InBAl2Sb3P (Amm2)

InBAl2Sb3P was built from InGaAl2Sb4 (Pmm2; itself made from InAlSb2 by substitution) by replacing Ga by B, then replacing 25% of the Sb by P in an ordered pattern.

We optimised the atoms and lattice with plane-wave PBEsol in VASP, keeping the symmetry. For comparison we relaxed it with the machine-learned potential SevenNet-0.

Computing times, on virtual CPUs of a shared server
Method | k-points | One run
PBEsol (VASP) | 5×5×4 | 4.1 min on 4 CPUs
SevenNet-0 | n/a | under 1 s on 1 CPU
One run is the wall time to compute the 16-atom cell from scratch, at fixed geometry with those k-points, plus any analysis of its bands, orbitals and charges, which differs between methods.

The formation energy's elemental references include orthorhombic P.

The crystal is orthorhombic (Amm2). Its primitive cell in POSCAR format:
InBAl2Sb3P
1.0
4.0807 0 5.841
-4.0807 0 5.841
0 -8.3436 0
Al B In Sb P
4 2 2 6 2
Direct
0.5084 0.5084 0.2036
0.0102 0.0102 0.2511
0.5084 0.5084 0.7964
0.0102 0.0102 0.7489
0.5292 0.9672 0
0.9672 0.5292 0
0.481 0.0069 0.5
0.0069 0.481 0.5
0.6216 0.1144 0.2145
0.1144 0.6216 0.2145
0.1516 0.1516 0
0.6216 0.1144 0.7855
0.1144 0.6216 0.7855
0.5938 0.5938 0.5
0.6559 0.6559 0
0.105 0.105 0.5

Al has 1 P at 2.35 to 2.42 and 3 Sb at 2.63 to 2.67 Å; In has 1 P at 2.53 and 3 Sb at 2.77 to 2.79 Å; B has 1 P at 2.09 and 3 Sb at 2.28 to 2.56 Å.

Property | PBEsol | SevenNet-0
Formation energy (eV/atom) | 0.056 | 0.006
Volume per atom (Å³) | 24.86 | 25.49

It has no band gap in PBEsol.

At 0 K, SevenNet-0 finds it unstable, with imaginary vibration at the zone centre (down to 48i cm⁻¹). In PBEsol it is unstable against its elements.